Relaxed structures: CuInS2

Films of CuInS2 with (110) faces were cut to different thicknesses. Each has the bulk's composition, and bare surfaces. The in-plane lattice was held at the bulk's, and all atoms relaxed.

The (110) surface of CuInS2 (I-42d), 3.9 Å film, relaxed in PBEsol (VASP):
8
Lattice="6.7516 -0.0006 0 -2.2963 6.349 0 0 0 15.1816" pbc="T T F"
S 2.297 5.148 6.342
S 0.242 2.486 6.631
In 6.3 0.243 7.231
Cu 2.333 3.232 7.413
Cu 3.481 0.058 7.769
In 5.152 3.417 7.951
S -0.906 5.661 8.55
S 3.445 1.974 8.839

The (110) surface of CuInS2 (I-42d), 5.8 Å film, relaxed in PBEsol (VASP):
12
Lattice="6.7516 -0.0006 0 -2.2963 6.349 0 0 0 17.1217" pbc="T T F"
S 0.076 2.409 6.497
S 2.09 5.385 6.453
In 6.419 0.08 7.128
Cu 2.029 3.308 7.159
S 3.406 2.091 8.442
In -1.11 3.148 8.561
Cu 1.522 6.038 8.561
S -0.876 5.609 8.679
Cu 6.558 0.141 9.962
In 2.039 3.459 9.993
S -0.012 2.284 10.625
S 2.329 5.726 10.668

The (110) surface of CuInS2 (I-42d), 7.8 Å film, relaxed in PBEsol (VASP):
16
Lattice="6.7516 -0.0006 0 -2.2963 6.349 0 0 0 19.0619" pbc="T T F"
S 2.093 5.397 6.412
S 0.088 2.418 6.515
In 6.391 0.091 7.14
Cu 1.998 3.351 7.173
Cu 1.323 6.247 8.365
S 3.399 2.215 8.457
In -1.06 3.191 8.561
S -0.935 5.658 8.728
S 2.441 5.658 10.334
In 2.315 3.191 10.501
S 0.023 2.215 10.605
Cu -2.053 6.247 10.697
In 3.016 0.091 11.922
Cu 5.374 3.351 11.889
S 3.464 2.417 12.547
S -1.283 5.397 12.65
